Crystal record: BaAu2Si (P63/mmc)

This crystal was derived from BaCu2Si (P63/mmc) by replacing Cu by Au.

How was it computed?
We optimised the atoms and lattice with plane-wave r2SCAN in VASP, keeping the symmetry. For comparison we relaxed it with PBEsol (VASP) and the machine-learned potential PET-OMAD-S.

Computing times, on virtual CPUs of a shared AMD EPYC server
Method | k-points | One run
r2SCAN (VASP) | 11×11×4 | not given
r2SCAN (GPAW) | 11×11×4 | 2.1 min on 8 CPUs
PBEsol (VASP) | 11×11×4 | not given
TM (VASP) | 11×11×4 | not given
PET-OMAD-S | n/a | under 1 s on 1 CPU
One run is the wall time to compute the 8-atom cell from scratch, at fixed geometry with those k-points, plus any analysis of its bands, orbitals and charges, which differs between methods.

The density of states is a broadened average over interpolated bands, and can be 20% or more from the value at the Fermi level itself. A review of the runs doubts the density of states, as the average over energy may be far from the value at the Fermi level itself, and can even change the other way.

Where are the atoms?
The crystal is hexagonal (P63/mmc). Its primitive cell in fractional coordinates:
a, b, c = 4.446, 4.446, 11.543 Å; α, β, γ = 90°, 90°, 120°
Si 0 0 0
Si 0 0 0.5
Au 0.3333 0.6667 0.5554
Au 0.6667 0.3333 0.4446
Au 0.6667 0.3333 0.0554
Au 0.3333 0.6667 0.9446
Ba 0.3333 0.6667 0.25
Ba 0.6667 0.3333 0.75

What is known of its stability?
At 0 K, PET-OMAD-S finds it unstable, with imaginary vibration in a supercell of 32 atoms (down to 35i cm⁻¹).

What does the calculation predict?
Property | r2SCAN | PBEsol | PET-OMAD-S
Formation energy (eV/atom) | −0.487 | −0.472 | −0.462
Volume per atom (Å³) | 24.70 | 23.94 | 24.09
Bulk modulus (GPa) | n/a | n/a | 59
Density of states at E_F (states/eV per atom) | 0.40 | 0.45 | n/a

It has no band gap in r2SCAN.